Crystal record: K2SCl6 (C2/m)

The starting structure is a calculated one, made by putting other elements into a structure from the Materials Project or the Crystallography Open Database and relaxing it with the learned potential PET-OMat.

How was it computed?
We optimised the atoms and lattice with plane-wave r2SCAN in our DFT code, keeping the symmetry. For comparison we relaxed it with the hybrid HSE06 (our DFT code), PBEsol (our DFT code) and the machine-learned potential PET-MAD-S 1.6.

Computing times, on virtual CPUs of a shared AMD EPYC server
Method | k-points | One run
r2SCAN (our DFT code) | 4×4×4 | 41 s on 1 CPU
r2SCAN (VASP) | 4×4×4 | not given
PBEsol (our DFT code) | 4×4×4 | 26 s on 1 CPU
r2SCAN+rVV10 (VASP) | 4×4×4 | not given
HLE17 (VASP) | 4×4×4 | not given
HSE06 (our DFT code) | 4×4×4 | 50 s on 2 CPUs
HISS (our DFT code) | 3×3×3 | 55 s on 1 CPU
PET-MAD-S 1.6 | n/a | under 1 s on 1 CPU
One run is the wall time to compute the 9-atom cell from scratch, at fixed geometry with those k-points, plus any analysis of its bands, orbitals and charges, which differs between methods. Semilocal runs correct the energies, forces and stresses of HISS (our DFT code) for a coarse k-mesh, and a single run's time leaves them out.

The relaxed crystal lies within 0.1 Å of the higher symmetry Fm-3m. In a test of crystals so near a higher symmetry, about one in twenty had stopped over 1 meV per atom short of its minimum. The formation energy's elemental references include the S8 molecule.

Where are the atoms?
The crystal is monoclinic (C2/m). Its primitive cell in POSCAR format:
K2SCl6
1.0
5.9712 -3.4474 0.0123
5.9712 3.4474 0.0123
-3.9941 0 5.6221
S Cl K
1 6 2
Direct
0 0 0
0.2386 0.2386 0.2434
0.7614 0.7614 0.7566
0.7638 0.241 0.7639
0.2362 0.759 0.2361
0.759 0.2362 0.2361
0.241 0.7638 0.7639
0.25 0.25 0.75
0.75 0.75 0.25

S has 6 Cl at 2.33 Å.

What does the calculation predict?
Property | r2SCAN | HSE06 | PBEsol | PET-MAD-S 1.6
Band gap (eV) | 2.18 | 2.90 | 1.98 | n/a
Formation energy (eV/atom) | −1.167 | −0.985 | −1.089 | −1.197
Volume per atom (Å³) | 25.76 | 26.71 | 25.01 | 25.52
Mean static permittivity | n/a | n/a | 10.3 | n/a
Bulk modulus (GPa) | n/a | n/a | 16 | 17
Long-wavelength refractive index | n/a | n/a | 1.97 | n/a
Shear modulus (GPa) | n/a | n/a | 8 | 11

In r2SCAN the gap is indirect; the valence edge is mainly Cl p; the conduction edge is mainly S p and Cl p.

What is known of its stability?
At 0 K, r2SCAN finds no imaginary vibration at the zone centre, though HSE06 finds a vibration that is very soft or unstable.